Computed properties of MgTa2S6 (Imm2)

MgTa2S6 was modelled from ZnTa2O6 (Imm2) by replacing Zn by Mg, then replacing O by S.

How was it computed?
We optimised the atoms and lattice with plane-wave r2SCAN in our DFT code, keeping the symmetry. For comparison we relaxed it with the hybrid HSE06 (our DFT code), PBEsol (our DFT code) and the machine-learned potential MACE-MPA-0.

Computing times, on virtual CPUs of a shared Intel Xeon server
Method | k-points | One run
r2SCAN (our DFT code) | 6×6×6 | 3.5 min on 1 CPU
PBEsol (our DFT code) | 6×6×6 | 3.6 min on 1 CPU
r2SCAN+rVV10 (VASP) | 6×6×6 | not given
HSE06 (our DFT code) | 3×3×3 | 2.1 min on 1 CPU
MACE-MPA-0 | n/a | under 1 s on 1 CPU
One run is the wall time to compute the 9-atom cell from scratch, at fixed geometry with those k-points, plus any analysis of its bands, orbitals and charges, which differs between methods. Semilocal runs correct the energies, forces and stresses of HSE06 (our DFT code) for a coarse k-mesh, and a single run's time leaves them out.

A machine-learned potential finds that this structure, once disturbed, distorts and gains at least 8 meV per atom. The formation energy's elemental references include the S8 molecule. The HSE06 k-mesh is coarse, which can put its gap about 0.1 eV off.

Where are the atoms?
Orthorhombic, Imm2 (No. 44), with a = 6.834 Å, b = 9.074 Å, c = 6.301 Å
S 2a (0, 0, 0.388), 2b (1/2, 0, 0.181), 8e (0.263, 0.326, 0.309)
Mg 2a (0, 0, 0.997)
Ta 4d (0, 0.260, 0.528)

Mg has 5 S at 2.46 to 2.56 Å; Ta has 6 S at 2.34 to 2.52 Å.

What is known of its stability?
At 0 K, r2SCAN finds it unstable, with imaginary vibration at the zone centre (down to 64i cm⁻¹).

What does the calculation predict?
Property | r2SCAN | HSE06 | PBEsol | MACE-MPA-0
Band gap (eV) | 0.32 | 0.69 | 0.03 | n/a
Formation energy (eV/atom) | −1.043 | −0.943 | −0.894 | −0.807
Volume per atom (Å³) | 21.71 | 21.62 | 21.21 | 22.02
Harmonic-mean hole mass (m_e) | 0.47 | 0.46 | n/a | n/a
Highest TO phonon at Γ (cm⁻¹) | 474 | n/a | 471 | 441

In r2SCAN the gap is indirect; the valence edge is mainly S p; the conduction edge is mainly Ta d.